PdPtSe4 (Pca21)

PdPtSe4 was modelled from PdSe2 (Pbca) by making a 2 + 2 superlattice of Pd and Pt (100) planes.

Method
We optimised the atoms and lattice with plane-wave PBEsol in VASP, keeping the symmetry. For comparison we relaxed it with the machine-learned potential PET-OMAD-S and r2SCAN (GPAW).

Computing times, on virtual CPUs of a shared Intel Xeon server
Method | k-points | One run
PBEsol (VASP) | 5×5×3 | not given
TASK (VASP) | 5×5×3 | not given
r2SCAN (GPAW) | 5×5×3 | 30 min on 8 CPUs
PET-OMAD-S | n/a | under 1 s on 1 CPU
One run is the wall time to compute the 24-atom cell from scratch, at fixed geometry with those k-points, plus any analysis of its bands, orbitals and charges, which differs between methods.

The density of states is a broadened average over interpolated bands, and can be 20% or more from the value at the Fermi level itself.

Properties
Formation energy (eV/atom): PBEsol gives −0.268, PET-OMAD-S gives −0.269, r2SCAN gives −0.232
Volume per atom (Å³): PBEsol gives 19.27, PET-OMAD-S gives 19.31, r2SCAN gives 20.00
Bulk modulus (GPa): PET-OMAD-S gives 102
Density of states within 0.4 eV of E_F (states/eV per atom): PBEsol gives 0.59, r2SCAN gives 0.61

It has no band gap in PBEsol, and the states at the Fermi level are mainly Se p, Pt d and Pd d.

Stability
At 0 K, PET-OMAD-S finds no imaginary vibration at the zone centre.

Structure
Orthorhombic, Pca21 (No. 29), with a = 6.155 Å, b = 12.241 Å, c = 6.139 Å
Se 4a (0.133, 0.1909, 0.135), 4a (0.121, 0.6861, 0.116), 4a (0.625, 0.0627, 0.377), 4a (0.123, 0.4352, 0.375)
Pt 4a (0.500, 0.1237, 0.001)
Pd 4a (0.002, 0.6242, 0.497)